Crystal record: Ga2Ge2Te7 (C2/m)

This crystal was derived from Sc2Ge2O7 (C2/m) by replacing O by Te, then replacing Sc by Ga.

How was it computed?
The geometry is from PBEsol (VASP, 500 eV cutoff) under symmetry constraints. Values from the machine-learned potential PET-OMAD-S and r2SCAN (VASP) follow a separate relaxation.

Computing times, on virtual CPUs of a shared Intel Xeon server
Method | k-points | One run
PBEsol (VASP) | 4×4×5 | 2.9 min on 4 CPUs
r2SCAN (VASP) | 4×4×5 | 3.6 min on 12 CPUs
r2SCAN-L (VASP) | 4×4×5 | 31 min on 4 CPUs
HSE06 (VASP) | 3×3×3 | 16 min on 16 CPUs
PET-OMAD-S | n/a | under 1 s on 1 CPU
One run is the wall time to compute the 11-atom cell from scratch, at fixed geometry with those k-points, plus any analysis of its bands, orbitals and charges, which differs between methods.

An atom moved by 1.1 Å as the cell relaxed, so its bonds may not be those that it was built with. The cell's proportions changed by 47% as it relaxed. A machine-learned potential finds that this structure, once disturbed, distorts and gains at least 84 meV per atom.

Where are the atoms?
The crystal is monoclinic (C2/m). Its primitive cell in fractional coordinates:
a, b, c = 8.071, 8.071, 7.167 Å; α, β, γ = 94.32°, 94.32°, 120.76°
Te 0 0 0.5
Te 0.3492 0.3492 0.7344
Te 0.6508 0.6508 0.2656
Te 0.0793 0.436 0.1778
Te 0.9207 0.564 0.8222
Te 0.564 0.9207 0.8222
Te 0.436 0.0793 0.1778
Ga 0.6295 0.3705 0
Ga 0.3705 0.6295 0
Ge 0.2957 0.2957 0.3286
Ge 0.7043 0.7043 0.6714

Ga has 4 Te at 2.57 to 2.77 Å; Ge has 5 Te at 2.72 to 2.94 Å.

What does the calculation predict?
Property | PBEsol | PET-OMAD-S | r2SCAN
Formation energy (eV/atom) | 0.091 | 0.071 | 0.044
Volume per atom (Å³) | 36.04 | 37.37 | 38.10

It has no band gap in PBEsol.

What is known of its stability?
At 0 K, PET-OMAD-S finds it unstable, with imaginary vibration at the zone centre (down to 34i cm⁻¹). In PBEsol it is unstable against its elements.